Relaxed structures: Cd4Zn3S4Se3

In Cd4Zn3S4Se3, one S atom in 12 (site 3 of 4) was replaced by N, P or Br. All runs used one cell of 42 atoms, in which the atoms and the lattice relaxed.

Cd4Zn3S4Se3 (R3m), relaxed in HSE06:
{"group": "R3m", "cell": {"a": 4.097, "c": 70.695}, "sites": [["Cd", "3a", 0, 0, 0.0018], ["Cd", "3a", 0, 0, 0.2864], ["Cd", "3a", 0, 0, 0.4297], ["Cd", "3a", 0, 0, 0.8543], ["S", "3a", 0, 0, 0.175], ["S", "3a", 0, 0, 0.3222], ["S", "3a", 0, 0, 0.4657], ["S", "3a", 0, 0, 0.7503], ["Se", "3a", 0, 0, 0.0393], ["Se", "3a", 0, 0, 0.6045], ["Se", "3a", 0, 0, 0.8919], ["Zn", "3a", 0, 0, 0.1419], ["Zn", "3a", 0, 0, 0.5697], ["Zn", "3a", 0, 0, 0.7172]]}

N substituting for S (site 3 of 4) in Cd4Zn3S4Se3 (R3m), 1 in 12, relaxed in r2SCAN:
42
Lattice="-6.0677 -3.5032 0.0014 -6.0675 3.5028 0.0007 -2.0187 -1.1655 -23.3874" pbc="T T T"
S -6.064 -3.501 -22.567
S -8.086 0.003 -22.585
S -4.04 0.002 -22.586
Cd -6.065 -3.501 -20.051
Cd -8.087 0.002 -20.077
Cd -4.041 0.002 -20.077
Se -8.094 -2.329 -18.927
Se -4.035 -2.329 -18.928
Se -6.064 1.161 -18.927
Zn -8.088 -2.333 -16.453
Zn -4.041 -2.333 -16.454
Zn -6.064 1.168 -16.454
Se -10.12 -1.16 -15.681
Se -6.064 -1.178 -15.681
Se -2.009 -1.16 -15.682
Cd -6.065 -1.466 -12.96
Cd -10.37 -1.016 -12.959
Cd -1.761 -1.017 -12.959
S -8.088 0.001 -12.355
S -4.043 0.002 -12.355
N -6.065 -3.502 -12.211
Zn -6.066 -3.502 -10.274
Zn -8.089 0 -10.043
Zn -4.044 0.001 -10.043
S -8.082 -2.339 -9.399
S -4.051 -2.339 -9.399
S -6.066 1.176 -9.399
Cd -8.078 -2.342 -6.881
Cd -4.056 -2.342 -6.881
Cd -6.067 1.181 -6.881
S -10.105 -1.172 -5.917
S -6.067 -1.159 -5.918
S -2.029 -1.172 -5.918
Zn -10.111 -1.169 -3.61
Zn -6.068 -1.166 -3.611
Zn -2.024 -1.168 -3.611
Se -6.067 -3.503 -2.792
Se -8.091 0 -2.787
Se -4.045 -0.001 -2.787
Cd -6.063 -3.501 -0.162
Cd -8.094 0.002 -0.158
Cd -4.045 -0.005 -0.158

N substituting for S (site 3 of 4) in Cd4Zn3S4Se3 (R3m), 1 in 12, relaxed in PBEsol (doubtful: it relaxed to a cell whose proportions differ from the given one's by over 8%):
42
Lattice="-6.0223 -3.477 0.0014 -6.022 3.4764 0.0007 -2.0035 -1.1567 -23.1917" pbc="T T T"
S -6.019 -3.475 -22.382
S -8.026 0.003 -22.4
S -4.01 0.001 -22.401
Cd -6.02 -3.475 -19.889
Cd -8.026 0.002 -19.914
Cd -4.011 0.001 -19.915
Se -8.033 -2.312 -18.772
Se -4.005 -2.312 -18.773
Se -6.018 1.152 -18.773
Zn -8.028 -2.316 -16.313
Zn -4.011 -2.316 -16.314
Zn -6.019 1.159 -16.314
Se -10.043 -1.152 -15.543
Se -6.019 -1.168 -15.543
Se -1.995 -1.152 -15.544
Cd -6.019 -1.452 -12.846
Cd -10.288 -1.01 -12.846
Cd -1.75 -1.011 -12.846
S -8.027 0.001 -12.256
S -4.012 0.002 -12.257
N -6.02 -3.475 -12.114
Zn -6.02 -3.476 -10.182
Zn -8.028 0.001 -9.954
Zn -4.013 0.001 -9.955
S -8.02 -2.322 -9.32
S -4.021 -2.322 -9.321
S -6.021 1.169 -9.321
Cd -8.018 -2.324 -6.825
Cd -4.025 -2.324 -6.825
Cd -6.021 1.172 -6.825
S -10.029 -1.163 -5.874
S -6.022 -1.15 -5.874
S -2.014 -1.163 -5.875
Zn -10.036 -1.16 -3.579
Zn -6.022 -1.158 -3.58
Zn -2.009 -1.16 -3.581
Se -6.022 -3.477 -2.766
Se -8.03 0 -2.761
Se -4.015 -0.001 -2.761
Cd -6.018 -3.475 -0.157
Cd -8.034 0.002 -0.152
Cd -4.015 -0.005 -0.153

N substituting for S (site 3 of 4) in Cd4Zn3S4Se3 (R3m), 1 in 12, relaxed in HSE06:
42
Lattice="-6.0916 -3.517 -0.0001 -6.0924 3.5184 -0.0001 -2.031 -1.1726 -23.4475" pbc="T T T"
S -6.092 -3.517 -22.632
S -8.122 0.002 -22.647
S -4.06 0 -22.647
Cd -6.092 -3.517 -20.113
Cd -8.122 0.001 -20.135
Cd -4.06 0.001 -20.135
Se -8.126 -2.338 -18.998
Se -4.052 -2.339 -19
Se -6.089 1.168 -18.998
Zn -8.128 -2.346 -16.506
Zn -4.062 -2.345 -16.508
Zn -6.097 1.169 -16.506
Se -10.168 -1.166 -15.725
Se -6.095 -1.187 -15.725
Se -2.023 -1.168 -15.722
Cd -6.086 -1.474 -12.992
Cd -10.412 -1.015 -12.992
Cd -1.773 -1.024 -12.986
S -8.124 -0.003 -12.391
S -4.066 0.002 -12.391
N -6.097 -3.52 -12.26
Zn -6.094 -3.518 -10.31
Zn -8.122 0.001 -10.062
Zn -4.061 0.001 -10.062
S -8.114 -2.347 -9.411
S -4.066 -2.347 -9.412
S -6.091 1.182 -9.411
Cd -8.11 -2.351 -6.89
Cd -4.073 -2.352 -6.89
Cd -6.092 1.187 -6.889
S -10.145 -1.176 -5.94
S -6.092 -1.163 -5.94
S -2.038 -1.176 -5.939
Zn -10.152 -1.172 -3.617
Zn -6.092 -1.17 -3.617
Zn -2.032 -1.173 -3.617
Se -6.091 -3.517 -2.786
Se -8.123 0.001 -2.782
Se -4.061 0 -2.782
Cd -6.088 -3.515 -0.153
Cd -8.126 0.003 -0.149
Cd -4.061 -0.003 -0.149

P substituting for S (site 3 of 4) in Cd4Zn3S4Se3 (R3m), 1 in 12, spin-polarized, relaxed in r2SCAN:
42
Lattice="-6.1107 -3.528 0.0011 -6.1075 3.5224 0.0005 -2.0338 -1.1742 -23.6328" pbc="T T T"
S -6.107 -3.526 -22.849
S -8.143 -0.003 -22.839
S -4.071 0 -22.84
Cd -6.108 -3.526 -20.336
Cd -8.142 -0.003 -20.322
Cd -4.071 0 -20.323
Se -8.141 -2.356 -19.212
Se -4.075 -2.353 -19.214
Se -6.107 1.178 -19.213
Zn -8.134 -2.36 -16.758
Zn -4.082 -2.356 -16.76
Zn -6.108 1.186 -16.758
Se -10.171 -1.185 -15.983
Se -6.108 -1.165 -15.983
Se -2.047 -1.182 -15.98
Cd -10.214 -1.153 -13.31
Cd -6.103 -1.219 -13.31
Cd -1.999 -1.154 -13.304
P -6.11 -3.528 -12.361
S -8.141 -0.005 -12.398
S -4.072 0.003 -12.398
Zn -6.11 -3.528 -10.065
Zn -8.144 -0.003 -10.049
Zn -4.072 -0.001 -10.049
S -8.165 -2.342 -9.367
S -4.053 -2.34 -9.369
S -6.108 1.15 -9.368
Cd -8.153 -2.348 -6.836
Cd -4.064 -2.346 -6.838
Cd -6.107 1.164 -6.836
S -10.188 -1.175 -5.904
S -6.109 -1.185 -5.905
S -2.03 -1.172 -5.905
Zn -10.184 -1.178 -3.59
Zn -6.109 -1.18 -3.59
Zn -2.035 -1.175 -3.591
Se -6.111 -3.528 -2.784
Se -8.145 -0.004 -2.79
Se -4.073 -0.002 -2.79
Cd -8.143 -0.005 -0.153
Cd -4.072 0.001 -0.154
Cd -6.113 -3.529 -0.148

P substituting for S (site 3 of 4) in Cd4Zn3S4Se3 (R3m), 1 in 12, spin-polarized, relaxed in PBEsol (doubtful: it relaxed to a cell whose proportions differ from the given one's by over 8%):
42
Lattice="-6.0642 -3.5012 0.0005 -6.0637 3.5003 0.0002 -2.02 -1.1663 -23.4149" pbc="T T T"
S -6.062 -3.5 -22.643
S -8.084 -0.001 -22.633
S -4.042 0.001 -22.633
Cd -6.063 -3.5 -20.153
Cd -8.084 -0.001 -20.139
Cd -4.042 0.001 -20.139
Se -8.081 -2.337 -19.039
Se -4.045 -2.336 -19.039
Se -6.063 1.172 -19.039
Zn -8.073 -2.341 -16.595
Zn -4.053 -2.34 -16.595
Zn -6.063 1.181 -16.595
Se -10.093 -1.174 -15.826
Se -6.063 -1.153 -15.826
Se -2.032 -1.173 -15.825
Cd -6.062 -1.212 -13.171
Cd -10.144 -1.144 -13.17
Cd -1.982 -1.144 -13.169
P -6.063 -3.5 -12.259
S -8.084 0 -12.292
S -4.042 0.001 -12.293
Zn -6.065 -3.501 -9.971
Zn -8.085 0 -9.957
Zn -4.042 0 -9.957
S -8.103 -2.324 -9.287
S -4.024 -2.324 -9.288
S -6.063 1.146 -9.287
Cd -8.093 -2.329 -6.779
Cd -4.034 -2.329 -6.78
Cd -6.063 1.157 -6.779
S -10.113 -1.163 -5.86
S -6.063 -1.175 -5.86
S -2.014 -1.163 -5.86
Zn -10.108 -1.167 -3.558
Zn -6.064 -1.169 -3.558
Zn -2.02 -1.166 -3.559
Se -6.065 -3.501 -2.758
Se -8.085 -0.001 -2.764
Se -4.043 0 -2.764
Cd -6.067 -3.503 -0.143
Cd -8.083 -0.002 -0.148
Cd -4.043 0.002 -0.148

Br substituting for S (site 3 of 4) in Cd4Zn3S4Se3 (R3m), 1 in 12, relaxed in r2SCAN:
42
Lattice="-6.1495 -3.5504 0.0008 -6.1485 3.5488 0.0004 -2.0476 -1.1822 -23.7334" pbc="T T T"
S -6.147 -3.549 -22.969
S -8.196 0 -22.965
S -4.097 0.001 -22.966
Cd -6.147 -3.549 -20.449
Cd -8.196 0 -20.444
Cd -4.097 0.001 -20.444
Se -8.195 -2.368 -19.344
Se -4.1 -2.367 -19.345
Se -6.147 1.186 -19.344
Zn -8.209 -2.36 -16.916
Zn -4.087 -2.359 -16.916
Zn -6.148 1.17 -16.916
Se -10.252 -1.181 -16.108
Se -6.148 -1.189 -16.109
Se -2.044 -1.18 -16.109
Cd -10.021 -1.314 -13.504
Cd -2.274 -1.313 -13.505
Cd -6.148 -0.922 -13.505
Br -6.148 -3.55 -12.449
S -8.197 0 -12.369
S -4.098 0 -12.369
Zn -8.198 -0.001 -9.988
Zn -4.098 0 -9.988
Zn -6.149 -3.55 -9.748
S -8.197 -2.368 -9.371
S -4.101 -2.367 -9.371
S -6.148 1.185 -9.371
Cd -8.207 -2.362 -6.796
Cd -4.09 -2.361 -6.797
Cd -6.148 1.172 -6.797
S -10.253 -1.181 -5.911
S -6.148 -1.19 -5.911
S -2.044 -1.18 -5.912
Zn -10.249 -1.184 -3.575
Zn -6.149 -1.185 -3.576
Zn -2.049 -1.183 -3.576
Se -6.15 -3.551 -2.8
Se -8.199 -0.001 -2.802
Se -4.099 0 -2.803
Cd -6.15 -3.551 -0.146
Cd -8.197 -0.001 -0.148
Cd -4.099 0.001 -0.148

Br substituting for S (site 3 of 4) in Cd4Zn3S4Se3 (R3m), 1 in 12, relaxed in PBEsol (doubtful: it relaxed to a cell whose proportions differ from the given one's by over 8%):
42
Lattice="-6.104 -3.5242 0.001 -6.103 3.5224 0.0005 -2.0317 -1.173 -23.5234" pbc="T T T"
S -6.1 -3.522 -22.769
S -8.135 0 -22.765
S -4.066 0.001 -22.765
Cd -6.1 -3.522 -20.273
Cd -8.134 0.001 -20.267
Cd -4.065 0.002 -20.267
Se -8.133 -2.35 -19.177
Se -4.068 -2.349 -19.178
Se -6.1 1.178 -19.178
Zn -8.149 -2.341 -16.76
Zn -4.055 -2.341 -16.761
Zn -6.101 1.16 -16.761
Se -10.177 -1.171 -15.962
Se -6.102 -1.182 -15.963
Se -2.027 -1.17 -15.963
Cd -9.952 -1.302 -13.378
Cd -2.252 -1.3 -13.379
Cd -6.102 -0.921 -13.379
Br -6.103 -3.523 -12.338
S -8.137 0 -12.261
S -4.068 0 -12.261
Zn -8.137 -0.001 -9.892
Zn -4.068 0 -9.892
Zn -6.103 -3.524 -9.668
S -8.138 -2.349 -9.29
S -4.068 -2.349 -9.291
S -6.103 1.173 -9.291
Cd -8.146 -2.345 -6.739
Cd -4.061 -2.345 -6.74
Cd -6.103 1.165 -6.74
S -10.177 -1.173 -5.866
S -6.103 -1.18 -5.866
S -2.03 -1.172 -5.867
Zn -10.173 -1.176 -3.543
Zn -6.104 -1.176 -3.543
Zn -2.034 -1.175 -3.544
Se -6.104 -3.524 -2.772
Se -8.138 -0.001 -2.774
Se -4.069 -0.001 -2.775
Cd -6.104 -3.524 -0.14
Cd -8.136 -0.001 -0.142
Cd -4.068 0.001 -0.142

Br substituting for S (site 3 of 4) in Cd4Zn3S4Se3 (R3m), 1 in 12, relaxed in HSE06:
42
Lattice="-6.1798 -3.5679 -0.0003 -6.1801 3.5684 -0.0001 -2.0607 -1.1898 -23.775" pbc="T T T"
S -6.18 -3.568 -23.014
S -8.241 0 -23.011
S -4.121 0 -23.011
Cd -6.18 -3.568 -20.486
Cd -8.241 0 -20.481
Cd -4.121 0 -20.481
Se -8.239 -2.38 -19.404
Se -4.122 -2.38 -19.404
Se -6.181 1.192 -19.404
Zn -8.251 -2.372 -16.956
Zn -4.109 -2.373 -16.955
Zn -6.18 1.177 -16.955
Se -10.304 -1.187 -16.139
Se -6.18 -1.193 -16.139
Se -2.057 -1.188 -16.139
Cd -10.074 -1.32 -13.53
Cd -2.287 -1.32 -13.53
Cd -6.18 -0.928 -13.53
Br -6.18 -3.568 -12.481
S -8.24 0 -12.413
S -4.12 0 -12.413
Zn -8.24 0 -10.013
Zn -4.12 0 -10.013
Zn -6.18 -3.568 -9.77
S -8.238 -2.38 -9.374
S -4.123 -2.38 -9.374
S -6.18 1.192 -9.374
Cd -8.25 -2.373 -6.795
Cd -4.111 -2.373 -6.795
Cd -6.18 1.179 -6.795
S -10.305 -1.186 -5.925
S -6.18 -1.195 -5.924
S -2.055 -1.187 -5.924
Zn -10.301 -1.189 -3.574
Zn -6.18 -1.19 -3.574
Zn -2.059 -1.189 -3.574
Se -6.18 -3.568 -2.791
Se -8.24 0 -2.793
Se -4.12 0 -2.792
Cd -6.181 -3.568 -0.132
Cd -8.239 0 -0.134
Cd -4.12 0.001 -0.134
